Relaxed structures: GeSiCSn

In GeSiCSn, one Sn atom in 8 was replaced by P, As or Sb. All runs used one cell of 32 atoms, in which the atoms and the lattice relaxed.

P substituting for Sn in GeSiCSn (I212121), 1 in 8, relaxed in r2SCAN:
32
Lattice="-5.176 -5.3352 0.0322 -5.176 5.3352 -0.0322 5.176 0.0633 -10.1146" pbc="T T T"
Si 1.296 -2.249 -10.073
Si 3.921 -0.315 -10.075
Si 1.28 3.227 -10.057
Si -1.332 -0.244 -10.048
C 2.597 -1.276 -9.076
Ge 0.027 1.438 -9.017
Ge 0.098 -4.025 -8.849
C -2.681 -1.074 -8.84
Sn -1.641 -2.615 -7.555
P -3.551 0.047 -7.586
Sn 1.609 0.047 -7.586
Sn -1.641 2.71 -7.617
Ge -5.079 -1.215 -6.291
C -2.681 1.169 -6.332
Ge 0.027 -1.343 -6.155
C -2.579 -3.964 -6.064
Si -3.881 -2.991 -5.067
Si -1.332 0.339 -5.124
Si -6.431 0.41 -5.097
Si -3.897 2.203 -5.147
C -0.052 1.385 -4.111
Ge -2.551 3.95 -4.1
C -5.152 1.32 -4.003
Ge -2.607 -1.301 -3.894
Sn 0.973 -0.001 -2.649
Sn -6.167 -2.652 -2.513
Sn -6.124 2.683 -2.545
Sn -4.203 0.032 -2.409
Ge -7.783 1.332 -1.163
C -5.152 4.047 -1.086
Ge -2.551 1.417 -0.989
C -5.228 -1.353 -0.947

P substituting for Sn in GeSiCSn (I212121), 1 in 8, relaxed in PBEsol:
32
Lattice="-5.1732 -5.3439 0.0308 -5.1732 5.3439 -0.0308 5.1732 0.0614 -10.0064" pbc="T T T"
Si 1.29 -2.247 -9.966
Si 3.922 -0.325 -9.964
Si -1.336 -0.255 -9.94
Si 1.286 3.261 -9.945
C 2.595 -1.282 -8.978
Ge 0.035 1.446 -8.944
Ge 0.098 -4.031 -8.757
C -2.677 -1.065 -8.739
Sn -1.65 -2.612 -7.475
P -3.545 0.046 -7.505
Sn 1.613 0.046 -7.505
Sn -1.65 2.704 -7.535
C -2.677 1.157 -6.271
Ge -5.075 -1.221 -6.222
Ge 0.035 -1.354 -6.066
C -2.578 -3.97 -6.001
Si -1.336 0.347 -5.07
Si -3.888 2.175 -5.095
Si -3.883 -3.005 -5.013
Si -6.425 0.417 -5.045
C -0.06 1.388 -4.069
Ge -2.552 3.948 -4.084
Ge -2.609 -1.306 -3.855
C -5.144 1.31 -3.95
Sn 0.967 0 -2.638
Sn -6.161 -2.657 -2.486
Sn -6.104 2.687 -2.517
Sn -4.207 0.031 -2.365
Ge -7.782 1.337 -1.148
C -5.144 4.065 -1.084
Ge -2.551 1.427 -0.95
C -5.233 -1.357 -0.935

P substituting for Sn in GeSiCSn (I212121), 1 in 8, relaxed in HSE06:
32
Lattice="-5.149 -5.324 0.0405 -5.149 5.324 -0.0405 5.149 0.0788 -10.1177" pbc="T T T"
Si 1.287 -2.223 -10.079
Si 3.901 -0.312 -10.076
Si -1.323 -0.237 -10.052
Si 1.275 3.245 -10.066
C 2.585 -1.264 -9.067
Ge 0.037 1.449 -9.023
Ge 0.091 -3.998 -8.85
C -2.665 -1.056 -8.836
P -3.54 0.059 -7.588
Sn 1.613 0.059 -7.588
Sn -1.644 2.704 -7.629
Sn -1.644 -2.586 -7.548
Ge -5.058 -1.208 -6.286
C -2.665 1.174 -6.341
Ge 0.037 -1.331 -6.154
C -2.564 -3.942 -6.069
Si -3.874 2.197 -5.151
Si -3.862 -2.983 -5.057
Si -6.397 0.431 -5.1
Si -1.323 0.355 -5.125
C -0.053 1.391 -4.102
Ge -2.536 3.952 -4.111
C -5.121 1.325 -3.997
Ge -2.589 -1.291 -3.89
Sn 0.957 0.005 -2.651
Sn -6.138 -2.642 -2.509
Sn -6.084 2.682 -2.55
Sn -4.192 0.034 -2.408
Ge -7.738 1.33 -1.169
C -5.121 4.038 -1.102
C -5.202 -1.352 -0.957
Ge -2.536 1.412 -0.989

As substituting for Sn in GeSiCSn (I212121), 1 in 8, relaxed in r2SCAN:
32
Lattice="-5.1271 -5.3469 -0.0483 -5.1271 5.3469 0.0483 5.1271 -0.0919 -10.3592" pbc="T T T"
Si 1.287 -2.424 -10.339
Si 3.866 -0.499 -10.346
C -2.603 -1.508 -9.34
C 2.564 -1.442 -9.296
Ge 0.056 -4.196 -9.165
Ge -0.039 1.205 -9.217
Sn -1.578 -2.744 -7.8
As -3.413 -0.069 -7.769
Sn 1.624 -0.069 -7.769
Sn -1.578 2.606 -7.739
Ge -5.071 -1.289 -6.422
C -2.563 -4.042 -6.291
Ge -0.039 -1.343 -6.322
C -2.603 1.371 -6.199
Si -3.84 -3.061 -5.248
Si -6.388 0.361 -5.193
Si -1.314 0.38 -5.173
Si -3.881 2.292 -5.139
Ge -2.575 -1.363 -4.075
C -5.134 1.307 -4.074
C -0.013 1.342 -4.132
Ge -2.557 3.999 -4.024
Sn -6.091 -2.696 -2.614
Sn -4.159 -0.05 -2.572
Sn 0.968 0.005 -2.607
Sn -6.104 2.65 -2.566
Ge -7.702 1.318 -1.105
Ge -2.557 1.302 -1.108
C -5.134 3.994 -1.057
C -5.14 -1.388 -1.048
Si -6.441 -0.426 -0.006
Si -3.881 3.009 0.007

As substituting for Sn in GeSiCSn (I212121), 1 in 8, relaxed in PBEsol:
32
Lattice="-5.1404 -5.3497 0.0032 -5.1404 5.3497 -0.0032 5.1404 0.0064 -10.2027" pbc="T T T"
Si 1.292 -2.296 -10.186
Si -1.308 -0.366 -10.178
Si 3.876 -0.403 -10.184
Si 1.276 3.125 -10.174
C 2.576 -1.343 -9.152
C -2.615 -1.26 -9.054
Ge 0.019 1.348 -9.114
Ge 0.031 -4.052 -9.032
As -3.536 0.005 -7.652
Sn 1.626 0.005 -7.652
Sn -1.615 2.661 -7.677
Sn -1.615 -2.651 -7.627
Ge -5.109 -1.288 -6.268
C -2.615 1.27 -6.25
Ge 0.019 -1.338 -6.19
C -2.564 -3.997 -6.148
Si -3.848 -3.044 -5.115
Si -6.405 0.413 -5.12
Si -1.308 0.375 -5.126
Si -3.865 2.234 -5.134
C -0.03 1.369 -4.102
Ge -2.55 3.986 -4.066
Ge -2.58 -1.326 -3.971
C -5.127 1.323 -4.035
Sn 0.953 0.003 -2.616
Sn -6.082 2.676 -2.552
Sn -6.108 -2.673 -2.549
Sn -4.187 0 -2.485
Ge -7.72 1.329 -1.13
C -5.127 4.03 -1.07
C -5.17 -1.366 -0.999
Ge -2.55 1.367 -1.038

Sb substituting for Sn in GeSiCSn (I212121), 1 in 8, relaxed in r2SCAN:
32
Lattice="-5.1427 -5.373 -0.0419 -5.1427 5.373 0.0419 5.1427 -0.0808 -10.4066" pbc="T T T"
Si 1.294 -2.396 -10.413
C -2.577 -1.51 -9.409
Ge -0.013 -4.14 -9.298
C 2.568 -1.433 -9.342
Ge -0.025 1.227 -9.26
Sn -1.581 -2.755 -7.821
Sb -3.439 -0.061 -7.805
Sn 1.631 -0.061 -7.805
Sn -1.581 2.634 -7.789
Ge -5.156 -1.354 -6.354
Ge -0.025 -1.349 -6.35
C -2.574 -4.061 -6.31
C -2.577 1.389 -6.201
Si -3.848 -3.098 -5.239
Si -6.43 0.375 -5.193
Si -1.294 0.381 -5.177
Si -3.885 2.31 -5.155
Ge -2.577 -1.37 -4.091
C -5.152 1.322 -4.107
C 0.003 1.331 -4.126
Ge -2.573 4.023 -4.022
Sn -6.1 -2.707 -2.623
Sn -4.171 -0.037 -2.611
Sn 0.971 -0.003 -2.593
Sn -6.119 2.666 -2.581
C -5.14 -1.372 -1.078
Ge -7.72 1.33 -1.113
Ge -2.573 1.309 -1.139
C -5.152 4.011 -1.055
Si -6.436 -0.422 -0.026
Si -1.287 -0.416 -0.01
Si -3.885 3.022 -0.006

Sb substituting for Sn in GeSiCSn (I212121), 1 in 8, relaxed in PBEsol:
32
Lattice="-5.1381 -5.3761 -0.0272 -5.1381 5.3761 0.0272 5.1381 -0.0532 -10.3129" pbc="T T T"
Si 1.295 -2.351 -10.321
C -2.575 -1.447 -9.282
C 2.568 -1.407 -9.252
Ge -0.022 -4.102 -9.239
Ge -0.01 1.261 -9.196
Sn -1.588 -2.732 -7.736
Sb -3.475 -0.04 -7.735
Sn 1.638 -0.04 -7.735
Sn -1.588 2.652 -7.734
Ge -5.16 -1.353 -6.258
Ge -0.01 -1.341 -6.273
C -2.571 -4.049 -6.244
C -2.575 1.367 -6.187
Si -3.843 -3.104 -5.176
Si -6.425 0.403 -5.146
Si -1.29 0.391 -5.139
Si -3.877 2.293 -5.13
Ge -2.574 -1.359 -4.054
C -5.143 1.331 -4.074
C -0.001 1.339 -4.093
Ge -2.565 4.022 -4.024
Sn -6.086 -2.701 -2.592
Sn -4.179 -0.022 -2.576
Sn 0.959 -0.005 -2.58
Sn -6.099 2.675 -2.565
C -5.139 -1.366 -1.063
Ge -7.712 1.333 -1.102
Ge -2.565 1.327 -1.105
C -5.143 4.018 -1.056
Si -6.428 -0.418 -0.018
Si -1.287 -0.429 -0.01
Si -3.877 3.056 0

Sb substituting for Sn in GeSiCSn (I212121), 1 in 8, relaxed in HSE06:
32
Lattice="-5.1326 -5.3659 -0.0367 -5.1326 5.3659 0.0367 5.1326 -0.0709 -10.3632" pbc="T T T"
Si 1.293 -2.369 -10.369
Ge -0.017 -4.114 -9.266
C -2.577 -1.475 -9.338
C 2.565 -1.418 -9.293
Ge -0.018 1.24 -9.225
Sn -1.586 -2.741 -7.781
Sb -3.457 -0.053 -7.772
Sn 1.632 -0.053 -7.772
Sn -1.586 2.634 -7.764
C -2.567 -4.054 -6.289
Ge -5.15 -1.359 -6.315
Ge -0.018 -1.346 -6.32
C -2.577 1.368 -6.207
Si -3.839 -3.103 -5.212
Si -6.414 0.385 -5.172
Si -1.292 0.382 -5.161
Si -3.873 2.294 -5.145
Ge -2.574 -1.368 -4.068
C -5.137 1.321 -4.082
C -0.001 1.329 -4.104
Ge -2.564 4.015 -4.017
Sn -6.081 -2.701 -2.609
Sn -4.169 -0.032 -2.593
Sn 0.963 -0.004 -2.589
Sn -6.093 2.665 -2.572
C -5.133 -1.364 -1.078
Ge -7.706 1.332 -1.113
Ge -2.564 1.315 -1.128
C -5.137 4.01 -1.063
Si -6.425 -0.417 -0.021
Si -1.281 -0.42 -0.009
Si -3.873 3.037 0
